Computed properties of Lu3AlO6 (Pm)

This crystal was derived from Al2O3 (R3m) by replacing 75% of the Al by Ga in an ordered pattern, then replacing Ga by Lu.

Method
VASP relaxed the cell in PBEsol, with PBE PAW potentials (O, Al, Lu), a 520 eV cutoff, Gaussian smearing of 0.1 eV. That geometry also served for the hybrid HSE06@PBE (GPAW) and LAK (VASP). A copy was also relaxed with the machine-learned potential SevenNet-l3i5.

Computing times, on virtual CPUs of a shared server
Method | k-points | One run
PBEsol (VASP) | 10×6×5 | not given
LAK (VASP) | 10×6×5 | not given
HSE06@PBE (GPAW) | 6×3×3 | 7.3 min on 8 CPUs
SevenNet-l3i5 | n/a | 1.9 s on 1 CPU
One run is the wall time to compute the 10-atom cell from scratch, at fixed geometry with those k-points, plus any analysis of its bands, orbitals and charges, which differs between methods.

A machine-learned potential finds that this structure, once disturbed, distorts and gains at least 143 meV per atom.

Properties
Property | Method and value
Band gap (eV) | PBEsol gives 1.99, HSE06@PBE gives 3.82, LAK gives 2.74
Formation energy (eV/atom) | PBEsol gives −3.184
Volume per atom (Å³) | PBEsol gives 12.84, SevenNet-l3i5 gives 13.05
Harmonic-mean electron mass (m_e) | PBEsol gives 0.344, LAK gives 0.379

In PBEsol the gap is nearly direct; the valence edge is mainly O p; the conduction edge is mainly Lu s and O s.

Stability
At 0 K, SevenNet-l3i5 finds it unstable, with imaginary vibration at the zone centre (down to 216i cm⁻¹).

Structure
The crystal is monoclinic (Pm). Its primitive cell in fractional coordinates:
a, b, c = 3.414, 6.06, 6.603 Å; α, β, γ = 70.08°, 90°, 90°
O 0.5 0.4507 0.1729
O 0 0.0111 0.0419
O 0 0.4552 0.7178
O 0.5 0.8592 0.7442
O 0.5 0.7203 0.4271
O 0 0.1337 0.4438
Lu 0.5 0.3115 0.5442
Lu 0.5 0.8208 0.0797
Lu 0 0.333 0.0651
Al 0 0.7986 0.5812

Al has 6 O at 1.92 to 2.12 Å.